Relaxed structures: InGaP2

The amount of Pb in strained InGaP2 was varied, by putting it in place of one Ga atom in cells of 28 and 16 atoms. In each cell the atoms and the lattice normal to the strained plane relaxed.

Pb substituting for Ga in InGaP2 (R3m), under +1.5% of biaxial strain in the (0001) plane ({111} on the underlying cubic axes), 14.3% Pb, relaxed in PBE (VASP):
{"group": "R3", "cell": {"a": 10.884, "c": 20.009}, "sites": [["Ga", "9b", 0.0402, 0.8097, 0.4532], ["Ga", "9b", 0.1445, 0.4355, 0.7844], ["In", "3a", 0, 0, 0.2855], ["In", "9b", 0.0493, 0.8063, 0.9537], ["In", "9b", 0.1395, 0.4244, 0.284], ["P", "3a", 0, 0, 0.1557], ["P", "3a", 0, 0, 0.6556], ["P", "9b", 0.0494, 0.8123, 0.334], ["P", "9b", 0.0549, 0.787, 0.8255], ["P", "9b", 0.1381, 0.4292, 0.1551], ["P", "9b", 0.1442, 0.4297, 0.6647], ["Pb", "3a", 0, 0, 0.7893]]}

Pb substituting for Ga in InGaP2 (R3m), under +1.5% of biaxial strain in the (0001) plane ({111} on the underlying cubic axes), 25% Pb, relaxed in PBE (VASP):
{"group": "R3m", "cell": {"a": 8.228, "c": 20.123}, "sites": [["Ga", "9b", 0.0003, 0.5002, 0.5032], ["In", "3a", 0, 0, 0.0027], ["In", "9b", 0.1695, 0.339, 0.333], ["P", "3a", 0, 0, 0.1323], ["P", "3a", 0, 0, 0.6196], ["P", "9b", 0.0003, 0.5001, 0.6223], ["P", "9b", 0.1853, 0.3707, 0.4606], ["Pb", "3a", 0, 0, 0.488]]}
